Crystal record: AgAuGa2Se4 (Aem2)

This crystal was modelled from AgAuGa2Se4 (I-4) by rearranging the Ga and Au atoms into a pattern of space group Aem2.

VASP relaxed the cell in r2SCAN, with PBE PAW potentials (Ga_d, Se, Ag, Au), a 450 eV cutoff, Gaussian smearing of 0.1 eV. A copy was also relaxed with PBEsol (GPAW) and the machine-learned potential PET-MAD-S 1.6.

Computing times, on virtual CPUs of a shared Intel Xeon server
Method | k-points | One run
r2SCAN (VASP) | 5×5×4 | not given
r2SCAN (GPAW) | 5×5×4 | 11 min on 8 CPUs
PBEsol (GPAW) | 5×5×4 | 2.7 min on 6 CPUs
HSE06 (VASP) | 3×3×2 | not given
PET-MAD-S 1.6 | n/a | under 1 s on 1 CPU
One run is the wall time to compute the 16-atom cell from scratch, at fixed geometry with those k-points, plus any analysis of its bands, orbitals and charges, which differs between methods.

A machine-learned potential finds that this structure, once disturbed, distorts and gains at least 16 meV per atom.

Orthorhombic, Aem2 (No. 39), with a = 8.350 Å, b = 8.405 Å, c = 11.391 Å
Ga 4c (0.245, 1/4, 0.2484), 4a (0, 0, 0.4844)
Au 4b (1/2, 0, 0.0165)
Se 4c (0.484, 1/4, 0.1384), 4c (0.011, 1/4, 0.1103), 8d (0.244, 0.015, 0.3746)
Ag 4c (0.244, 1/4, 0.7527)

Ga has 4 Se at 2.36 to 2.55 Å; Ag has 4 Se at 2.61 to 2.68 Å; Au has 4 Se at 2.52 to 2.68 Å.

Formation energy (eV/atom): r2SCAN gives −0.417, PBEsol gives −0.318, PET-MAD-S 1.6 gives −0.420
Volume per atom (Å³): r2SCAN gives 24.98, PBEsol gives 24.65, PET-MAD-S 1.6 gives 25.02

It has no band gap in r2SCAN.

At 0 K, PET-MAD-S 1.6 finds it unstable, with imaginary vibration at the zone centre (down to 35i cm⁻¹). In r2SCAN another ordering, of space group C2, lies 44 meV/atom lower.